Monoclinic Al5Ga3P2Sb6 from first principles

This crystal was built from Ga4PSb3 (R3m; itself made from GaSb by substitution) by replacing 62.5% of the Ga by Al in an ordered pattern.

Method
VASP relaxed the cell in r2SCAN, with PBE PAW potentials (Al, P, Ga_d, Sb), a 450 eV cutoff, Gaussian smearing of 0.1 eV. That geometry also served for the hybrid HSE06 (VASP). A copy was also relaxed with PBEsol (VASP).

Computing times, on virtual CPUs of a shared Intel Xeon server
Method | k-points | One run
r2SCAN (VASP) | 7×4×2 | 4.1 min on 4 CPUs
PBEsol (VASP) | 7×4×2 | 3.6 min on 2 CPUs
LAK (VASP) | 7×4×2 | 11 min on 2 CPUs
v2-sregTM (VASP) | 7×4×2 | 5.1 min on 2 CPUs
HSE06 (VASP) | 8×4×2 | 15 min on 16 CPUs
One run is the wall time to compute the 16-atom cell from scratch, at fixed geometry with those k-points, plus any analysis of its bands, orbitals and charges, which differs between methods. HSE06 (VASP) takes its exact exchange from every second k-point along each axis.

Spin-orbit coupling is left out of the properties listed below, though the crystal holds Sb. The formation energy's elemental references include orthorhombic P.

Structure
The crystal is monoclinic (Pm). Its primitive cell in POSCAR format:
Al5Ga3P2Sb6
1.0
-2.121 3.6738 0
-6.3569 -3.6702 -0.0031
2.1241 1.2264 13.8767
P Al Ga Sb
2 5 3 6
Direct
0 0.0613 0.1874
0.5 0.5635 0.1861
0 0.0054 0.0171
0 0.2517 0.7563
0.5 0.9967 0.4951
0 0.4999 0.4956
0 0.7438 0.2329
0.5 0.5056 0.015
0.5 0.7518 0.7559
0.5 0.2461 0.2359
0 0.3162 0.9478
0.5 0.8157 0.9468
0.5 0.0615 0.6873
0 0.5633 0.6879
0 0.8083 0.4254
0.5 0.3091 0.4276

Stability
At 0 K, the machine-learned potential PET-OMat-S finds no imaginary vibration in a supercell of 32 atoms. Its r2SCAN energy of mixing from Ga4PSb3 and Al4PSb3 in the R3m structure is +10 meV/atom.

Properties
Property | r2SCAN | HSE06 | PBEsol
Band gap (eV) | 0.04 | 0.36 | 0.00
Formation energy (eV/atom) | −0.274 | n/a | −0.144
Volume per atom (Å³) | 27.00 | n/a | 26.80

The r2SCAN gap is so narrow that the bands may be crossed or inverted.